Relaxed structures: Mg5Pd4Ni

In Mg5Pd4Ni, one Pd atom in 16 (next to 8 Mg, 1 Ni and 5 Pd) was replaced by Fe, Co or Pt. All runs used one cell of 40 atoms, in which the atoms and the lattice relaxed.

Fe substituting for Pd (next to 8 Mg, 1 Ni and 5 Pd) in Mg5Pd4Ni (P4/mmm), 1 in 16, spin-polarized, relaxed in PBEsol:
{"group": "I4mm", "cell": {"a": 6.003, "c": 33.528}, "sites": [["Fe", "2a", 0, 0, 0.4039], ["Mg", "8c", 0.2495, 0.2495, 0.9538], ["Mg", "8c", 0.2496, 0.2496, 0.3523], ["Mg", "8c", 0.2497, 0.2497, 0.5461], ["Mg", "8c", 0.2499, 0.2499, 0.1477], ["Mg", "8c", 0.25, 0.25, 0.2501], ["Ni", "2a", 0, 0, 0.0002], ["Ni", "2a", 0, 0, 0.499], ["Ni", "4b", 0, 0.5, 0.0001], ["Pd", "2a", 0, 0, 0.0968], ["Pd", "2a", 0, 0, 0.199], ["Pd", "2a", 0, 0, 0.3015], ["Pd", "2a", 0, 0, 0.5967], ["Pd", "2a", 0, 0, 0.6987], ["Pd", "2a", 0, 0, 0.8012], ["Pd", "2a", 0, 0, 0.9031], ["Pd", "4b", 0, 0.5, 0.0967], ["Pd", "4b", 0, 0.5, 0.1988], ["Pd", "4b", 0, 0.5, 0.3011], ["Pd", "4b", 0, 0.5, 0.4032]]}

Co substituting for Pd (next to 8 Mg, 1 Ni and 5 Pd) in Mg5Pd4Ni (P4/mmm), 1 in 16, relaxed in r2SCAN:
{"group": "I4mm", "cell": {"a": 6.298, "c": 30.598}, "sites": [["Co", "2a", 0, 0, 0.4031], ["Mg", "8c", 0.2463, 0.2463, 0.452], ["Mg", "8c", 0.2463, 0.2463, 0.3527], ["Mg", "8c", 0.2497, 0.2497, 0.7505], ["Mg", "8c", 0.25, 0.25, 0.1482], ["Mg", "8c", 0.25, 0.25, 0.0465], ["Ni", "2a", 0, 0, 0.4991], ["Ni", "2a", 0, 0, 0.9988], ["Ni", "4b", 0, 0.5, 0.4997], ["Pd", "2a", 0, 0, 0.0971], ["Pd", "2a", 0, 0, 0.1994], ["Pd", "2a", 0, 0, 0.3013], ["Pd", "2a", 0, 0, 0.5971], ["Pd", "2a", 0, 0, 0.6993], ["Pd", "2a", 0, 0, 0.8021], ["Pd", "2a", 0, 0, 0.9028], ["Pd", "4b", 0, 0.5, 0.097], ["Pd", "4b", 0, 0.5, 0.1993], ["Pd", "4b", 0, 0.5, 0.3012], ["Pd", "4b", 0, 0.5, 0.4028]]}

Co substituting for Pd (next to 8 Mg, 1 Ni and 5 Pd) in Mg5Pd4Ni (P4/mmm), 1 in 16, relaxed in PBEsol (doubtful: it relaxed to a cell whose proportions differ from the given one's by over 8%):
{"group": "I4mm", "cell": {"a": 6.026, "c": 33.095}, "sites": [["Co", "2a", 0, 0, 0.4036], ["Mg", "8c", 0.2463, 0.2463, 0.3538], ["Mg", "8c", 0.2466, 0.2466, 0.4523], ["Mg", "8c", 0.2494, 0.2494, 0.751], ["Mg", "8c", 0.2495, 0.2495, 0.0453], ["Mg", "8c", 0.25, 0.25, 0.1477], ["Ni", "2a", 0, 0, 0.4988], ["Ni", "2a", 0, 0, 0.9981], ["Ni", "4b", 0, 0.5, 0.4988], ["Pd", "2a", 0, 0, 0.0964], ["Pd", "2a", 0, 0, 0.1995], ["Pd", "2a", 0, 0, 0.3022], ["Pd", "2a", 0, 0, 0.5959], ["Pd", "2a", 0, 0, 0.6991], ["Pd", "2a", 0, 0, 0.8031], ["Pd", "2a", 0, 0, 0.9033], ["Pd", "4b", 0, 0.5, 0.0961], ["Pd", "4b", 0, 0.5, 0.1993], ["Pd", "4b", 0, 0.5, 0.3024], ["Pd", "4b", 0, 0.5, 0.4033]]}

Pt substituting for Pd (next to 8 Mg, 1 Ni and 5 Pd) in Mg5Pd4Ni (P4/mmm), 1 in 16, relaxed in r2SCAN:
{"group": "I4mm", "cell": {"a": 6.07, "c": 33.156}, "sites": [["Mg", "8c", 0.2489, 0.2489, 0.3526], ["Mg", "8c", 0.2493, 0.2493, 0.4537], ["Mg", "8c", 0.2497, 0.2497, 0.7501], ["Mg", "8c", 0.2498, 0.2498, 0.0461], ["Mg", "8c", 0.25, 0.25, 0.6476], ["Ni", "2a", 0, 0, 0.5001], ["Ni", "2a", 0, 0, 0.9996], ["Ni", "4b", 0, 0.5, 0.0001], ["Pd", "2a", 0, 0, 0.0966], ["Pd", "2a", 0, 0, 0.1986], ["Pd", "2a", 0, 0, 0.301], ["Pd", "2a", 0, 0, 0.5965], ["Pd", "2a", 0, 0, 0.6987], ["Pd", "2a", 0, 0, 0.8018], ["Pd", "2a", 0, 0, 0.9034], ["Pd", "4b", 0, 0.5, 0.0966], ["Pd", "4b", 0, 0.5, 0.1987], ["Pd", "4b", 0, 0.5, 0.3013], ["Pd", "4b", 0, 0.5, 0.4034], ["Pt", "2a", 0, 0, 0.4034]]}

Pt substituting for Pd (next to 8 Mg, 1 Ni and 5 Pd) in Mg5Pd4Ni (P4/mmm), 1 in 16, relaxed in PBEsol:
{"group": "I4mm", "cell": {"a": 6.018, "c": 33.397}, "sites": [["Mg", "8c", 0.2491, 0.2491, 0.3524], ["Mg", "8c", 0.2495, 0.2495, 0.4537], ["Mg", "8c", 0.2498, 0.2498, 0.75], ["Mg", "8c", 0.2498, 0.2498, 0.0462], ["Mg", "8c", 0.25, 0.25, 0.6477], ["Ni", "2a", 0, 0, 0.5002], ["Ni", "2a", 0, 0, 0.9997], ["Ni", "4b", 0, 0.5, 0.0001], ["Pd", "2a", 0, 0, 0.0967], ["Pd", "2a", 0, 0, 0.1987], ["Pd", "2a", 0, 0, 0.3009], ["Pd", "2a", 0, 0, 0.5966], ["Pd", "2a", 0, 0, 0.6988], ["Pd", "2a", 0, 0, 0.8016], ["Pd", "2a", 0, 0, 0.9033], ["Pd", "4b", 0, 0.5, 0.0967], ["Pd", "4b", 0, 0.5, 0.1987], ["Pd", "4b", 0, 0.5, 0.3012], ["Pd", "4b", 0, 0.5, 0.4033], ["Pt", "2a", 0, 0, 0.4033]]}
